Relaxed structures: TaWMo2

Films of TaWMo2 with (110) faces were cut to different thicknesses. Each has the bulk's composition, and bare surfaces. The in-plane lattice was held at the bulk's, and all atoms relaxed.

The (110) surface of TaWMo2 (Fm-3m), 4.5 Å film, relaxed in PBEsol (VASP):
8
Lattice="4.4802 0 0 0 6.336 0 0 0 15.2401" pbc="T T F"
Ta 2.24 0 6.478
Mo 0 1.663 6.568
Mo 0 4.673 6.568
W 2.24 3.168 6.729
W 0 0 8.512
Mo 2.24 1.505 8.672
Mo 2.24 4.831 8.672
Ta 0 3.168 8.762

The (110) surface of TaWMo2 (Fm-3m), 6.7 Å film, relaxed in PBEsol (VASP):
12
Lattice="4.4802 0 0 0 6.336 0 0 0 17.4802" pbc="T T F"
Ta 2.24 0 6.513
Mo 0 1.604 6.549
Mo 0 4.732 6.549
W 2.24 3.168 6.633
W 0 0 8.74
Mo 2.24 1.566 8.74
Ta 0 3.168 8.74
Mo 2.24 4.77 8.74
W 2.24 3.168 10.847
Mo 0 1.604 10.932
Mo 0 4.732 10.932
Ta 2.24 0 10.967

The (110) surface of TaWMo2 (Fm-3m), 9.0 Å film, relaxed in PBEsol (VASP):
16
Lattice="4.4802 0 0 0 6.336 0 0 0 19.7203" pbc="T T F"
Ta 2.24 0 6.531
Mo 0 1.603 6.553
Mo 0 4.733 6.553
W 2.24 3.168 6.652
W 0 0 8.704
Mo 2.24 1.577 8.746
Mo 2.24 4.759 8.746
Ta 0 3.168 8.754
Ta 2.24 0 10.966
Mo 0 1.591 10.975
W 2.24 3.168 11.017
Mo 0 4.745 10.975
W 0 0 13.068
Mo 2.24 1.565 13.168
Ta 0 3.168 13.19
Mo 2.24 4.771 13.168
